Crystal record: BaZrIrAl (F-43m)

BaZrIrAl was modelled from MgZrIrAl (F-43m) by replacing Mg by Ba.

r2SCAN: meta-GGA DFT (VASP), gave the structure
HSE06: hybrid DFT (VASP), relaxed for itself
PBEsol: plane-wave DFT (VASP), relaxed for itself
MACE-MPA-0: machine-learned potential, relaxed for itself

Computing times, on virtual CPUs of a shared Intel Xeon server
Method | k-points | One run
r2SCAN (VASP) | 8×8×8 | not given
r2SCAN (GPAW) | 8×8×8 | 1.7 min on 2 CPUs
PBEsol (VASP) | 8×8×8 | not given
rSCAN (GPAW) | 8×8×8 | 84 s on 2 CPUs
mTASK (VASP) | 8×8×8 | not given
HSE06 (VASP) | 4×4×4 | not given
HSEsol (VASP) | 4×4×4 | not given
MACE-MPA-0 | n/a | under 1 s on 1 CPU
One run is the wall time to compute the 4-atom cell from scratch, at fixed geometry with those k-points, plus any analysis of its bands, orbitals and charges, which differs between methods. Semilocal runs correct the energies, forces and stresses of HSE06 (VASP) and HSEsol (VASP) for a coarse k-mesh, and a single run's time leaves them out.

A machine-learned potential finds that this structure, once disturbed, distorts and gains at least 529 meV per atom. Spin-orbit coupling is left out of the properties listed below, though the crystal holds Ir. The HSE06 k-mesh is coarse, which can put its gap about 0.1 eV off.

The crystal is cubic (F-43m). Its primitive cell in POSCAR format:
BaZrIrAl
1.0
0 3.4567 3.4567
3.4567 0 3.4567
3.4567 3.4567 0
Ba Al Zr Ir
1 1 1 1
Direct
0 0 0
0.25 0.25 0.25
0.75 0.75 0.75
0.5 0.5 0.5

Property | r2SCAN | HSE06 | PBEsol | MACE-MPA-0
Band gap (eV) | 0.07 | 0.34 | 0.00 | n/a
Formation energy (eV/atom) | −0.013 | −0.043 | −0.014 | 0.131
Volume per atom (Å³) | 20.65 | 20.41 | 20.00 | 20.88
Harmonic-mean electron mass (m_e) | n/a | 0.218 | n/a | n/a
Harmonic-mean hole mass (m_e) | n/a | 0.18 | n/a | n/a
Highest TO phonon at Γ (cm⁻¹) | n/a | n/a | 234 | 231

In GPAW, r2SCAN gives a band gap of 0.17 eV and a formation energy of 0.044 eV/atom.

At 0 K, r2SCAN finds it unstable against strain.